Relaxed structures: SrPtCuAl5

One point defect at a time was put into SrPtCuAl5: Al-on-Pt antisite; Al interstitial. The perfect cell has 32 atoms. Its lattice was held, and the atoms relaxed.

A neutral Al-on-Pt antisite in SrPtCuAl5 (Imm2), 32-atom cell, relaxed in r2SCAN:
{"group": "Fmm2", "cell": {"a": 8.159, "b": 14.583, "c": 19.805}, "sites": [["Al", "4a", 0, 0, 0.1251], ["Al", "4a", 0, 0, 0.4942], ["Al", "4a", 0, 0, 0.997], ["Al", "8b", 0.25, 0.25, 0.2465], ["Al", "8c", 0, 0.1536, 0.6731], ["Al", "8c", 0, 0.1557, 0.8283], ["Al", "8c", 0, 0.1561, 0.3275], ["Al", "8c", 0, 0.1644, 0.1735], ["Al", "16e", 0.2453, 0.0954, 0.5738], ["Al", "16e", 0.2495, 0.093, 0.4211], ["Cu", "4a", 0, 0, 0.3761], ["Cu", "4a", 0, 0, 0.8784], ["Cu", "8b", 0.25, 0.25, 0.1274], ["Pt", "4a", 0, 0, 0.6164], ["Pt", "8b", 0.25, 0.25, 0.3679], ["Sr", "8c", 0, 0.2492, 0.9994], ["Sr", "8d", 0.2466, 0, 0.7522]]}

A neutral Al-on-Pt antisite in SrPtCuAl5 (Imm2), 32-atom cell, relaxed in PBEsol:
{"group": "Fmm2", "cell": {"a": 8.101, "b": 14.562, "c": 19.721}, "sites": [["Al", "4a", 0, 0, 0.006], ["Al", "4a", 0, 0, 0.3738], ["Al", "4a", 0, 0, 0.5025], ["Al", "8b", 0.25, 0.25, 0.2537], ["Al", "8c", 0, 0.153, 0.8261], ["Al", "8c", 0, 0.1549, 0.6722], ["Al", "8c", 0, 0.1555, 0.173], ["Al", "8c", 0, 0.1642, 0.3264], ["Al", "16e", 0.2454, 0.0962, 0.9268], ["Al", "16e", 0.2495, 0.0934, 0.0784], ["Cu", "4a", 0, 0, 0.1247], ["Cu", "4a", 0, 0, 0.6219], ["Cu", "8b", 0.25, 0.25, 0.3732], ["Pt", "4a", 0, 0, 0.8833], ["Pt", "8b", 0.25, 0.25, 0.1316], ["Sr", "8c", 0, 0.2493, 0.5005], ["Sr", "8d", 0.2467, 0, 0.7476]]}

A neutral Al interstitial in SrPtCuAl5 (Imm2), 32-atom cell, relaxed in r2SCAN:
33
Lattice="-8.1587 0 0 -4.0793 7.2913 0 4.0793 0 -9.9026" pbc="T T T"
Sr -4.142 0.114 -9.804
Sr 0.048 0.114 -9.804
Al -4.041 3.728 -9.757
Al -0.054 3.728 -9.757
Al -2.047 2.379 -8.352
Al 2.032 2.371 -8.305
Al -2.047 5.085 -8.291
Al -6.127 5.077 -8.2
Cu -4.102 3.714 -7.427
Cu 0.008 3.714 -7.427
Pt -2.047 0.123 -7.287
Pt 2.032 0.07 -7.222
Al -4.109 1.421 -6.48
Al 0.015 1.421 -6.48
Al -8.14 5.988 -6.464
Al -4.114 5.988 -6.464
Sr -2.047 3.49 -5.178
Al -2.047 0.107 -4.888
Sr -6.127 3.644 -4.939
Al -6.127 0.01 -4.817
Al -7.965 6.027 -3.487
Al -4.288 6.027 -3.487
Al -4.038 1.521 -3.395
Al -0.057 1.521 -3.395
Cu -2.047 5.304 -3.243
Cu -2.047 0.154 -2.488
Al -6.127 0.154 -2.279
Pt -8.207 3.808 -2.282
Pt -4.047 3.808 -2.282
Al -2.047 2.384 -1.482
Al -6.127 5.18 -1.479
Al -6.127 2.534 -1.442
Al -10.206 5.037 -0.956

A neutral Al interstitial in SrPtCuAl5 (Imm2), 32-atom cell, relaxed in PBEsol:
33
Lattice="-8.1011 0 0 -4.0506 7.2808 0 4.0506 0 -9.8607" pbc="T T T"
Sr -4.114 0.111 -9.761
Sr 0.048 0.111 -9.761
Al -4.019 3.715 -9.714
Al -0.046 3.715 -9.714
Al -2.033 2.368 -8.327
Al 2.018 2.353 -8.284
Al -2.033 5.079 -8.267
Al -6.083 5.066 -8.165
Cu -4.075 3.705 -7.385
Cu 0.009 3.705 -7.385
Pt -2.033 0.118 -7.268
Pt 2.018 0.064 -7.198
Al -4.081 1.425 -6.447
Al 0.015 1.425 -6.447
Al -8.084 5.965 -6.418
Al -4.083 5.965 -6.418
Sr -2.033 3.474 -5.164
Al -2.033 0.126 -4.867
Sr -6.083 3.635 -4.926
Al -6.083 0.032 -4.788
Al -7.89 6.011 -3.482
Al -4.277 6.011 -3.482
Al -4.013 1.529 -3.388
Al -0.053 1.529 -3.388
Cu -2.033 5.301 -3.258
Cu -2.033 0.159 -2.464
Pt -8.154 3.81 -2.281
Pt -4.013 3.81 -2.281
Al -6.083 0.146 -2.247
Al -2.033 2.373 -1.456
Al -6.083 2.529 -1.442
Al -6.083 5.186 -1.45
Al -10.134 5.051 -0.959
